Relaxed structures: Ta4Co7Cu

Biaxial strain was applied to Ta4Co7Cu in the (100) plane. Positive strain is tensile. Indices refer to the conventional cell of the ordered crystal (C2/m). On the cubic axes of the simpler crystal in which Co and Cu aren't told apart, (100) is of the type {111}. The atoms and the rest of the lattice relaxed, so that the only stress is the imposed one.

Ta4Co7Cu (C2/m), relaxed in SCAN (VASP):
{"group": "C2/m", "cell": {"a": 8.092, "b": 4.729, "c": 8.176, "beta": 109.79}, "sites": [["Co", "2c", 0, 0, 0.5], ["Co", "4e", 0.25, 0.25, 0], ["Co", "4f", 0.25, 0.25, 0.5], ["Co", "4i", 0.2475, 0, 0.7496], ["Cu", "2b", 0, 0.5, 0], ["Ta", "4i", 0.0599, 0, 0.1923], ["Ta", "4i", 0.0631, 0.5, 0.6837]]}

Ta4Co7Cu (C2/m), relaxed in AM05 (SIESTA):
{"group": "C2/m", "cell": {"a": 8.104, "b": 4.724, "c": 8.176, "beta": 109.71}, "sites": [["Co", "2c", 0, 0, 0.5], ["Co", "4e", 0.25, 0.25, 0], ["Co", "4f", 0.25, 0.25, 0.5], ["Co", "4i", 0.2475, 0, 0.7492], ["Cu", "2b", 0, 0.5, 0], ["Ta", "4i", 0.0617, 0, 0.1913], ["Ta", "4i", 0.062, 0.5, 0.6841]]}

Ta4Co7Cu (C2/m), -1% biaxial strain in the (100) plane, relaxed in PBEsol (GPAW):
{"group": "C2/m", "cell": {"a": 8.168, "b": 4.693, "c": 8.12, "beta": 109.41}, "sites": [["Co", "2c", 0, 0, 0.5], ["Co", "4e", 0.25, 0.25, 0], ["Co", "4f", 0.25, 0.25, 0.5], ["Co", "4i", 0.2472, 0, 0.7493], ["Cu", "2b", 0, 0.5, 0], ["Ta", "4i", 0.0631, 0, 0.192], ["Ta", "4i", 0.0632, 0.5, 0.6844]]}

Ta4Co7Cu (C2/m), -1% biaxial strain in the (100) plane, relaxed in AM05 (SIESTA):
{"group": "C2/m", "cell": {"a": 8.146, "b": 4.677, "c": 8.095, "beta": 109.39}, "sites": [["Co", "2c", 0, 0, 0.5], ["Co", "4e", 0.25, 0.25, 0], ["Co", "4f", 0.25, 0.25, 0.5], ["Co", "4i", 0.2473, 0, 0.7493], ["Cu", "2b", 0, 0.5, 0], ["Ta", "4i", 0.0629, 0.5, 0.6846], ["Ta", "4i", 0.0635, 0, 0.1916]]}

Ta4Co7Cu (C2/m), -0.5% biaxial strain in the (100) plane, relaxed in PBEsol (GPAW):
{"group": "C2/m", "cell": {"a": 8.146, "b": 4.717, "c": 8.161, "beta": 109.57}, "sites": [["Co", "2c", 0, 0, 0.5], ["Co", "4e", 0.25, 0.25, 0], ["Co", "4f", 0.25, 0.25, 0.5], ["Co", "4i", 0.2473, 0, 0.7493], ["Cu", "2b", 0, 0.5, 0], ["Ta", "4i", 0.0623, 0, 0.1918], ["Ta", "4i", 0.0626, 0.5, 0.6842]]}

Ta4Co7Cu (C2/m), -0.5% biaxial strain in the (100) plane, relaxed in AM05 (SIESTA):
{"group": "C2/m", "cell": {"a": 8.124, "b": 4.7, "c": 8.136, "beta": 109.55}, "sites": [["Co", "2c", 0, 0, 0.5], ["Co", "4e", 0.25, 0.25, 0], ["Co", "4f", 0.25, 0.25, 0.5], ["Co", "4i", 0.2475, 0, 0.7492], ["Cu", "2b", 0, 0.5, 0], ["Ta", "4i", 0.0624, 0.5, 0.6843], ["Ta", "4i", 0.0626, 0, 0.1914]]}

Ta4Co7Cu (C2/m), +0.5% biaxial strain in the (100) plane, relaxed in PBEsol (GPAW):
{"group": "C2/m", "cell": {"a": 8.104, "b": 4.764, "c": 8.243, "beta": 109.9}, "sites": [["Co", "2c", 0, 0, 0.5], ["Co", "4e", 0.25, 0.25, 0], ["Co", "4f", 0.25, 0.25, 0.5], ["Co", "4i", 0.2476, 0, 0.7492], ["Cu", "2b", 0, 0.5, 0], ["Ta", "4i", 0.0607, 0, 0.1914], ["Ta", "4i", 0.0615, 0.5, 0.6838]]}

Ta4Co7Cu (C2/m), +0.5% biaxial strain in the (100) plane, relaxed in AM05 (SIESTA):
{"group": "C2/m", "cell": {"a": 8.084, "b": 4.747, "c": 8.218, "beta": 109.86}, "sites": [["Co", "2c", 0, 0, 0.5], ["Co", "4e", 0.25, 0.25, 0], ["Co", "4f", 0.25, 0.25, 0.5], ["Co", "4i", 0.2475, 0, 0.7491], ["Cu", "2b", 0, 0.5, 0], ["Ta", "4i", 0.0609, 0, 0.1912], ["Ta", "4i", 0.0616, 0.5, 0.6839]]}

Ta4Co7Cu (C2/m), +1% biaxial strain in the (100) plane, relaxed in PBEsol (GPAW):
{"group": "C2/m", "cell": {"a": 8.084, "b": 4.788, "c": 8.284, "beta": 110.06}, "sites": [["Co", "2c", 0, 0, 0.5], ["Co", "4e", 0.25, 0.25, 0], ["Co", "4f", 0.25, 0.25, 0.5], ["Co", "4i", 0.2477, 0, 0.7491], ["Cu", "2b", 0, 0.5, 0], ["Ta", "4i", 0.0599, 0, 0.1912], ["Ta", "4i", 0.061, 0.5, 0.6836]]}

Ta4Co7Cu (C2/m), +1% biaxial strain in the (100) plane, relaxed in SCAN (VASP):
{"group": "C2/m", "cell": {"a": 8.05, "b": 4.776, "c": 8.258, "beta": 110.07}, "sites": [["Co", "2c", 0, 0, 0.5], ["Co", "4e", 0.25, 0.25, 0], ["Co", "4f", 0.25, 0.25, 0.5], ["Co", "4i", 0.2479, 0, 0.7493], ["Cu", "2b", 0, 0.5, 0], ["Ta", "4i", 0.0578, 0, 0.1918], ["Ta", "4i", 0.0621, 0.5, 0.6833]]}

Ta4Co7Cu (C2/m), +1% biaxial strain in the (100) plane, relaxed in AM05 (SIESTA):
{"group": "C2/m", "cell": {"a": 8.066, "b": 4.771, "c": 8.259, "beta": 110.01}, "sites": [["Co", "2c", 0, 0, 0.5], ["Co", "4e", 0.25, 0.25, 0], ["Co", "4f", 0.25, 0.25, 0.5], ["Co", "4i", 0.2476, 0, 0.749], ["Cu", "2b", 0, 0.5, 0], ["Ta", "4i", 0.0604, 0, 0.191], ["Ta", "4i", 0.061, 0.5, 0.6838]]}

Ta4Co7Cu (C2/m), +1% biaxial strain in the (100) plane, other dimensions held, relaxed in PBEsol (GPAW):
{"group": "C2/m", "cell": {"a": 8.134, "b": 4.788, "c": 8.284, "beta": 109.92}, "sites": [["Co", "2c", 0, 0, 0.5], ["Co", "4e", 0.25, 0.25, 0], ["Co", "4f", 0.25, 0.25, 0.5], ["Co", "4i", 0.2474, 0, 0.7491], ["Cu", "2b", 0, 0.5, 0], ["Ta", "4i", 0.0603, 0, 0.1916], ["Ta", "4i", 0.0615, 0.5, 0.6836]]}

Ta4Co7Cu (C2/m), +1% biaxial strain in the (100) plane, other dimensions held, relaxed in AM05 (SIESTA):
{"group": "C2/m", "cell": {"a": 8.113, "b": 4.771, "c": 8.259, "beta": 109.9}, "sites": [["Co", "2c", 0, 0, 0.5], ["Co", "4e", 0.25, 0.25, 0], ["Co", "4f", 0.25, 0.25, 0.5], ["Co", "4i", 0.2474, 0, 0.7491], ["Cu", "2b", 0, 0.5, 0], ["Ta", "4i", 0.0607, 0, 0.1912], ["Ta", "4i", 0.0614, 0.5, 0.6839]]}
